Relaxed structures: Lu2SiO5

In Lu2SiO5, one Si atom in 4 was replaced by Mn or Se. All runs used one cell of 32 atoms, in which the atoms and the lattice relaxed.

Mn substituting for Si in Lu2SiO5 (P21/c), 1 in 4, spin-polarized, relaxed in HSE06:
32
Lattice="1.34 -0.0271 -6.533 -0.0282 -6.6878 -0.0341 -9.0888 -0.0398 -0.4138" pbc="T T T"
Lu -1.923 -5.761 -6.584
O -2.319 -1.392 -6.621
Si -1.391 -2.713 -6.536
O 0.222 -2.374 -6.342
O 0.219 -5.893 -6.077
O -4.804 -3.039 -5.77
Lu -7.752 -0.852 -5.448
O -1.588 -3.753 -5.258
O -5.558 -0.628 -5.013
Lu 0.654 -4.142 -4.812
O -2.354 -6.25 -4.482
O -7.386 -2.591 -4.172
O -7.325 -5.761 -4.019
Mn -5.601 -6.037 -3.771
Lu -5.225 -2.443 -3.673
O -4.691 -4.564 -3.462
O -2.969 -1.978 -3.365
Lu -2.516 -4.254 -3.296
Si -2.071 -0.64 -3.261
O -0.451 -0.967 -3.069
O -0.377 -4.2 -2.805
O -5.41 -0.524 -2.499
Lu -8.438 -2.606 -2.211
O -2.292 -6.294 -2.004
O -6.215 -2.987 -1.706
Lu -0.072 -5.918 -1.493
O -2.932 -3.771 -1.19
O -8.03 -0.867 -0.93
O -8.025 -4.374 -0.631
O -5.51 -5.402 -0.355
Si -6.405 -4.055 -0.445
Lu -5.892 -1.044 -0.393

Mn substituting for Si in Lu2SiO5 (P21/c), 1 in 4, spin-polarized, relaxed in PBEsol:
32
Lattice="1.3263 -0.023 -6.4655 -0.0255 -6.6736 -0.0291 -9.02 -0.0362 -0.4145" pbc="T T T"
O -2.297 -1.359 -6.564
Lu -1.909 -5.738 -6.535
Si -1.377 -2.695 -6.496
O 0.251 -2.368 -6.329
O 0.214 -5.883 -6.015
O -4.714 -3.022 -5.681
Lu -7.704 -0.84 -5.38
O -1.555 -3.742 -5.208
O -5.539 -0.629 -4.952
Lu 0.659 -4.132 -4.771
O -2.369 -6.223 -4.461
O -7.328 -2.587 -4.132
O -7.312 -5.743 -3.936
Mn -5.575 -6.014 -3.689
Lu -5.189 -2.422 -3.617
O -4.678 -4.542 -3.419
Lu -2.501 -4.253 -3.286
O -2.948 -1.994 -3.349
Si -2.056 -0.643 -3.255
O -0.422 -0.961 -3.079
O -0.386 -4.179 -2.77
O -5.321 -0.532 -2.442
Lu -8.385 -2.594 -2.174
O -2.26 -6.275 -1.986
O -6.181 -2.973 -1.686
Lu -0.058 -5.903 -1.489
O -2.954 -3.768 -1.208
O -7.958 -0.849 -0.927
O -7.987 -4.355 -0.583
Si -6.352 -4.052 -0.417
Lu -5.845 -1.042 -0.365
O -5.467 -5.413 -0.345

Mn substituting for Si in Lu2SiO5 (P21/c), 1 in 4, spin-polarized, relaxed in r2SCAN:
32
Lattice="1.3346 -0.0237 -6.4814 -0.032 -6.6887 -0.0311 -9.0496 -0.045 -0.4101" pbc="T T T"
Lu -1.917 -5.76 -6.559
O -2.3 -1.381 -6.581
Si -1.381 -2.71 -6.511
O 0.239 -2.376 -6.344
O 0.215 -5.895 -6.033
O -4.745 -3.033 -5.695
Lu -7.741 -0.858 -5.389
O -1.563 -3.745 -5.227
O -5.556 -0.62 -4.96
Lu 0.661 -4.146 -4.782
O -2.37 -6.247 -4.473
O -7.348 -2.606 -4.139
O -7.348 -5.783 -3.916
Mn -5.598 -6.032 -3.709
Lu -5.202 -2.436 -3.617
O -4.681 -4.558 -3.421
O -2.956 -1.983 -3.356
Lu -2.511 -4.257 -3.296
Si -2.06 -0.643 -3.265
O -0.435 -0.973 -3.097
O -0.389 -4.188 -2.777
O -5.361 -0.532 -2.443
Lu -8.415 -2.61 -2.176
O -2.267 -6.302 -2
O -6.2 -2.996 -1.68
Lu -0.051 -5.918 -1.5
O -2.954 -3.774 -1.207
O -7.988 -0.867 -0.922
O -8.002 -4.375 -0.573
Si -6.376 -4.059 -0.412
Lu -5.862 -1.043 -0.364
O -5.49 -5.412 -0.337

Mn substituting for Si in Lu2SiO5 (P21/c), 1 in 4, spin-polarized, relaxed in r2SCAN+rVV10:
32
Lattice="1.3436 -0.0233 -6.4385 -0.0311 -6.6872 -0.0303 -9.0073 -0.044 -0.3861" pbc="T T T"
Lu -1.893 -5.756 -6.541
Si -1.355 -2.708 -6.489
O -2.263 -1.375 -6.542
O 0.266 -2.379 -6.336
O 0.226 -5.896 -5.996
O -4.679 -3.035 -5.611
Lu -7.708 -0.858 -5.323
O -1.529 -3.744 -5.206
O -5.533 -0.621 -4.889
Lu 0.682 -4.148 -4.757
O -2.376 -6.245 -4.466
O -7.303 -2.609 -4.088
O -7.32 -5.784 -3.83
Mn -5.567 -6.032 -3.638
Lu -5.171 -2.431 -3.549
O -4.668 -4.555 -3.365
Lu -2.496 -4.258 -3.301
O -2.929 -1.987 -3.345
Si -2.043 -0.643 -3.265
O -0.417 -0.969 -3.111
O -0.388 -4.181 -2.759
O -5.298 -0.532 -2.379
Lu -8.384 -2.605 -2.129
O -2.24 -6.301 -2
O -6.178 -2.992 -1.633
Lu -0.031 -5.914 -1.504
O -2.958 -3.771 -1.223
O -7.943 -0.861 -0.893
O -7.972 -4.369 -0.517
Si -6.345 -4.056 -0.368
O -5.471 -5.415 -0.31
Lu -5.831 -1.043 -0.315

Se substituting for Si in Lu2SiO5 (P21/c), 1 in 4, relaxed in HSE06:
32
Lattice="1.4589 0.0303 -6.6024 -0.0728 -6.4832 0.0153 -9.4873 -0.098 -0.3374" pbc="T T T"
Lu -1.881 -5.576 -6.589
O -2.449 -1.293 -6.64
Si -1.459 -2.573 -6.514
O 0.329 -5.613 -6.241
O 0.121 -2.22 -6.199
O -5.1 -2.814 -5.796
Lu -8.048 -0.88 -5.544
O -1.71 -3.637 -5.258
O -5.773 -0.257 -4.881
Lu 0.486 -4.087 -4.694
O -2.107 -6.106 -4.434
O -7.614 -2.64 -4.161
O -8.325 -5.971 -3.933
Lu -5.395 -2.355 -3.669
O -4.67 -4.608 -3.642
Se -6.036 -5.64 -3.515
O -3.21 -1.899 -3.436
Lu -2.553 -4.116 -3.224
Si -2.151 -0.681 -3.22
O -0.47 -3.975 -2.719
O -0.672 -1.203 -2.749
O -5.57 -0.415 -2.452
Lu -8.639 -2.597 -2.208
O -2.512 -6.075 -1.997
O -6.258 -2.867 -1.672
Lu -0.059 -5.789 -1.607
O -3.086 -3.631 -1.145
O -8.146 -4.34 -0.829
O -8.283 -0.918 -0.842
Si -6.608 -3.918 -0.428
Lu -6.131 -0.916 -0.311
O -5.641 -5.204 -0.245

Se substituting for Si in Lu2SiO5 (P21/c), 1 in 4, relaxed in PBEsol:
32
Lattice="1.4426 0.0447 -6.5428 -0.0666 -6.4811 0.0305 -9.3821 -0.0892 -0.3342" pbc="T T T"
O -2.405 -1.263 -6.595
Lu -1.867 -5.549 -6.545
Si -1.418 -2.554 -6.492
O 0.313 -5.617 -6.155
O 0.186 -2.223 -6.217
O -5.037 -2.78 -5.705
Lu -7.944 -0.853 -5.474
O -1.658 -3.616 -5.219
O -5.732 -0.273 -4.797
Lu 0.508 -4.049 -4.663
O -2.124 -6.073 -4.422
O -7.533 -2.61 -4.105
O -8.171 -5.894 -3.873
O -4.644 -4.557 -3.627
Lu -5.341 -2.342 -3.599
Se -6.003 -5.641 -3.368
O -3.153 -1.917 -3.426
Lu -2.535 -4.123 -3.232
Si -2.111 -0.679 -3.233
O -0.594 -1.166 -2.812
O -0.467 -3.964 -2.695
O -5.437 -0.462 -2.36
Lu -8.559 -2.582 -2.153
O -2.441 -6.074 -1.972
Lu -0.078 -5.77 -1.564
O -6.233 -2.873 -1.641
O -3.081 -3.644 -1.171
O -8.192 -0.881 -0.828
O -8.127 -4.325 -0.747
Si -6.564 -3.921 -0.381
Lu -6.065 -0.919 -0.259
O -5.591 -5.214 -0.21

Se substituting for Si in Lu2SiO5 (P21/c), 1 in 4, relaxed in r2SCAN:
32
Lattice="1.4495 0.0348 -6.5556 -0.0683 -6.4913 0.0205 -9.4268 -0.0919 -0.335" pbc="T T T"
Lu -1.876 -5.571 -6.568
O -2.415 -1.285 -6.61
Si -1.427 -2.568 -6.507
O 0.314 -5.628 -6.192
O 0.169 -2.228 -6.236
O -5.061 -2.807 -5.718
Lu -7.994 -0.866 -5.492
O -1.667 -3.621 -5.239
O -5.749 -0.267 -4.811
Lu 0.512 -4.075 -4.677
O -2.123 -6.099 -4.434
O -7.57 -2.622 -4.115
O -8.258 -5.938 -3.9
O -4.65 -4.595 -3.619
Lu -5.365 -2.357 -3.606
Se -5.998 -5.656 -3.41
O -3.18 -1.907 -3.438
Lu -2.536 -4.12 -3.24
Si -2.133 -0.68 -3.233
O -0.638 -1.19 -2.793
O -0.47 -3.976 -2.702
O -5.466 -0.443 -2.377
Lu -8.61 -2.593 -2.16
O -2.475 -6.087 -1.995
Lu -0.069 -5.791 -1.59
O -6.248 -2.884 -1.639
O -3.089 -3.637 -1.175
O -8.143 -4.333 -0.752
O -8.222 -0.892 -0.831
Si -6.589 -3.926 -0.385
Lu -6.086 -0.921 -0.262
O -5.62 -5.213 -0.216
